Relaxed structures: YGa2AlN4

The amount of S in YGa2AlN4 was varied, by putting it in place of one N atom (next to 2 Al and 2 Ga) in cells of 32, 16 and 8 atoms. In each cell the atoms and the lattice relaxed.

YGa2AlN4 (Pmm2), relaxed in r2SCAN (our DFT code):
{"group": "Pmm2", "cell": {"a": 3.293, "b": 6.864, "c": 4.433}, "sites": [["Al", "1c", 0.5, 0, 0.4908], ["Ga", "2g", 0, 0.2292, 0.0002], ["N", "1a", 0, 0, 0.7211], ["N", "1b", 0, 0.5, 0.8212], ["N", "2h", 0.5, 0.2168, 0.2387], ["Y", "1d", 0.5, 0.5, 0.4891]]}

YGa2AlN4 (Pmm2), relaxed in OFR2 (VASP):
{"group": "Pmm2", "cell": {"a": 3.293, "b": 6.85, "c": 4.431}, "sites": [["Al", "1c", 0.5, 0, 0.4916], ["Ga", "2g", 0, 0.2299, 0.0002], ["N", "1a", 0, 0, 0.7216], ["N", "1b", 0, 0.5, 0.8187], ["N", "2h", 0.5, 0.2179, 0.2391], ["Y", "1d", 0.5, 0.5, 0.4896]]}

YGa2AlN4 (Pmm2), relaxed in r2SCAN+SOC (our DFT code):
{"group": "Pmm2", "cell": {"a": 3.293, "b": 6.864, "c": 4.433}, "sites": [["Al", "1c", 0.5, 0, 0.4908], ["Ga", "2g", 0, 0.2292, 0.0002], ["N", "1a", 0, 0, 0.7211], ["N", "1b", 0, 0.5, 0.8212], ["N", "2h", 0.5, 0.2168, 0.2387], ["Y", "1d", 0.5, 0.5, 0.4891]]}

S substituting for N (next to 2 Al and 2 Ga) in YGa2AlN4 (Pmm2), 6.25% S, relaxed in r2SCAN (our DFT code):
{"group": "Fmm2", "cell": {"a": 13.346, "b": 13.691, "c": 9.173}, "sites": [["Al", "8d", 0.123, 0, 0.7465], ["Al", "8d", 0.1447, 0, 0.2258], ["Ga", "8c", 0, 0.1142, 0.0003], ["Ga", "8c", 0, 0.1349, 0.5252], ["Ga", "16e", 0.2486, 0.1177, 0.4972], ["N", "4a", 0, 0, 0.8606], ["N", "8b", 0.25, 0.25, 0.4087], ["N", "8c", 0, 0.2462, 0.9105], ["N", "8d", 0.247, 0, 0.8596], ["N", "16e", 0.1277, 0.1106, 0.6241], ["N", "16e", 0.1278, 0.1092, 0.1125], ["S", "4a", 0, 0, 0.3654], ["Y", "16e", 0.1256, 0.2471, 0.2463]]}

S substituting for N (next to 2 Al and 2 Ga) in YGa2AlN4 (Pmm2), 6.25% S, relaxed in PBEsol (our DFT code):
{"group": "Fmm2", "cell": {"a": 13.335, "b": 13.653, "c": 9.165}, "sites": [["Al", "8d", 0.123, 0, 0.7469], ["Al", "8d", 0.145, 0, 0.2259], ["Ga", "8c", 0, 0.1144, 0.0004], ["Ga", "8c", 0, 0.1352, 0.5251], ["Ga", "16e", 0.2486, 0.118, 0.4972], ["N", "4a", 0, 0, 0.8612], ["N", "8b", 0.25, 0.25, 0.4068], ["N", "8c", 0, 0.2462, 0.9089], ["N", "8d", 0.2468, 0, 0.8606], ["N", "16e", 0.1276, 0.1101, 0.1126], ["N", "16e", 0.1278, 0.1112, 0.6244], ["S", "4a", 0, 0, 0.3657], ["Y", "16e", 0.1255, 0.2471, 0.2468]]}

S substituting for N (next to 2 Al and 2 Ga) in YGa2AlN4 (Pmm2), 6.25% S, relaxed in r2SCAN+SOC (our DFT code):
{"group": "Fmm2", "cell": {"a": 13.345, "b": 13.693, "c": 9.171}, "sites": [["Al", "8d", 0.123, 0, 0.7465], ["Al", "8d", 0.1447, 0, 0.2258], ["Ga", "8c", 0, 0.1142, 0.0003], ["Ga", "8c", 0, 0.1349, 0.5252], ["Ga", "16e", 0.2486, 0.1177, 0.4972], ["N", "4a", 0, 0, 0.8607], ["N", "8b", 0.25, 0.25, 0.4087], ["N", "8c", 0, 0.2462, 0.9106], ["N", "8d", 0.247, 0, 0.8597], ["N", "16e", 0.1277, 0.1106, 0.6241], ["N", "16e", 0.1278, 0.1092, 0.1125], ["S", "4a", 0, 0, 0.3654], ["Y", "16e", 0.1256, 0.2472, 0.2463]]}

S substituting for N (next to 2 Al and 2 Ga) in YGa2AlN4 (Pmm2), 6.25% S, relaxed in HSE06 (our DFT code):
{"group": "Fmm2", "cell": {"a": 13.347, "b": 13.653, "c": 9.184}, "sites": [["Al", "8d", 0.1229, 0, 0.7464], ["Al", "8d", 0.1452, 0, 0.2255], ["Ga", "8c", 0, 0.1143, 0.0007], ["Ga", "8c", 0, 0.1347, 0.5247], ["Ga", "16e", 0.2485, 0.1177, 0.4973], ["N", "4a", 0, 0, 0.8612], ["N", "8b", 0.25, 0.25, 0.4075], ["N", "8c", 0, 0.2462, 0.9098], ["N", "8d", 0.2469, 0, 0.86], ["N", "16e", 0.1274, 0.111, 0.6241], ["N", "16e", 0.1279, 0.1096, 0.1128], ["S", "4a", 0, 0, 0.3645], ["Y", "16e", 0.1255, 0.2472, 0.247]]}

S substituting for N (next to 2 Al and 2 Ga) in YGa2AlN4 (Pmm2), 12.5% S, relaxed in r2SCAN (our DFT code):
16
Lattice="3.3834 0 4.7306 -3.3834 0 4.7306 0 -6.8397 0" pbc="T T T"
Ga 0 -5.226 0.01
Ga 0 -1.613 0.01
N 0 -3.42 0.848
N 0 0 1.381
Y -1.68 -3.42 2.382
Y 1.68 -3.42 2.382
Al -1.513 0 2.585
Al 1.513 0 2.585
N -1.726 -5.32 3.625
N 1.726 -5.32 3.625
N -1.726 -1.52 3.625
N 1.726 -1.52 3.625
Ga 0 -4.928 4.497
Ga 0 -1.911 4.497
N 0 -3.42 5.665
S 0 0 5.967

S substituting for N (next to 2 Al and 2 Ga) in YGa2AlN4 (Pmm2), 12.5% S, relaxed in PBEsol (our DFT code):
16
Lattice="3.3826 0 4.7072 -3.3826 0 4.7072 0 -6.8396 0" pbc="T T T"
Ga 0 -5.225 0.013
Ga 0 -1.615 0.013
N 0 -3.42 0.862
N 0 0 1.358
Y -1.683 -3.42 2.362
Y 1.683 -3.42 2.362
Al -1.503 0 2.571
Al 1.503 0 2.571
N -1.722 -5.308 3.603
N 1.722 -5.308 3.603
N -1.722 -1.532 3.603
N 1.722 -1.532 3.603
Ga 0 -4.945 4.487
Ga 0 -1.895 4.487
N 0 -3.42 5.635
S 0 0 5.941

S substituting for N (next to 2 Al and 2 Ga) in YGa2AlN4 (Pmm2), 12.5% S, relaxed in r2SCAN+SOC (our DFT code):
16
Lattice="3.3831 0 4.7302 -3.3831 0 4.7302 0 -6.8403 0" pbc="T T T"
Ga 0 -5.227 0.01
Ga 0 -1.613 0.01
N 0 -3.42 0.848
N 0 0 1.381
Y -1.68 -3.42 2.381
Y 1.68 -3.42 2.381
Al -1.513 0 2.585
Al 1.513 0 2.585
N -1.725 -5.321 3.624
N 1.725 -5.321 3.624
N -1.725 -1.52 3.624
N 1.725 -1.52 3.624
Ga 0 -4.93 4.497
Ga 0 -1.911 4.497
N 0 -3.42 5.664
S 0 0 5.966

S substituting for N (next to 2 Al and 2 Ga) in YGa2AlN4 (Pmm2), 25% S, relaxed in r2SCAN (our DFT code):
8
Lattice="3.4668 0 0 0 0 5.0082 0 -6.9022 0" pbc="T T T"
N 0 -3.451 0.985
S 0 0 1.428
Y 1.733 -3.451 2.449
Al 1.733 0 2.964
N 1.733 -5.304 3.869
N 1.733 -1.598 3.869
Ga 0 -4.901 4.739
Ga 0 -2.002 4.739

S substituting for N (next to 2 Al and 2 Ga) in YGa2AlN4 (Pmm2), 25% S, relaxed in PBEsol (our DFT code):
8
Lattice="3.4712 0 0 0 0 4.9771 0 -6.8734 0" pbc="T T T"
N 0 -3.437 0.989
S 0 0 1.397
Y 1.736 -3.437 2.425
Al 1.736 0 2.951
N 1.736 -5.259 3.836
N 1.736 -1.614 3.836
Ga 0 -4.905 4.725
Ga 0 -1.968 4.725

S substituting for N (next to 2 Al and 2 Ga) in YGa2AlN4 (Pmm2), 25% S, relaxed in OFR2 (VASP):
8
Lattice="3.4653 0 0 0 0 4.9858 0 -6.8914 0" pbc="T T T"
N 0 -3.446 1
S 0 0 1.405
Y 1.733 -3.446 2.441
Al 1.733 0 2.944
N 1.733 -5.285 3.846
N 1.733 -1.606 3.846
Ga 0 -4.897 4.723
Ga 0 -1.995 4.723

S substituting for N (next to 2 Al and 2 Ga) in YGa2AlN4 (Pmm2), 25% S, relaxed in r2SCAN+SOC (our DFT code):
8
Lattice="3.4664 0 0 0 0 5.0088 0 -6.9022 0" pbc="T T T"
N 0 -3.451 0.985
S 0 0 1.428
Y 1.733 -3.451 2.45
Al 1.733 0 2.965
N 1.733 -5.304 3.869
N 1.733 -1.598 3.869
Ga 0 -4.901 4.739
Ga 0 -2.001 4.739

S substituting for N (next to 2 Al and 2 Ga) in YGa2AlN4 (Pmm2), 25% S, relaxed in HSE06 (our DFT code):
8
Lattice="3.4612 0 0 0 0 5.0093 0 -6.8955 0" pbc="T T T"
N 0 -3.448 0.981
S 0 0 1.428
Y 1.731 -3.448 2.446
Al 1.731 0 2.972
N 1.731 -5.293 3.865
N 1.731 -1.603 3.865
Ga 0 -4.904 4.744
Ga 0 -1.992 4.744
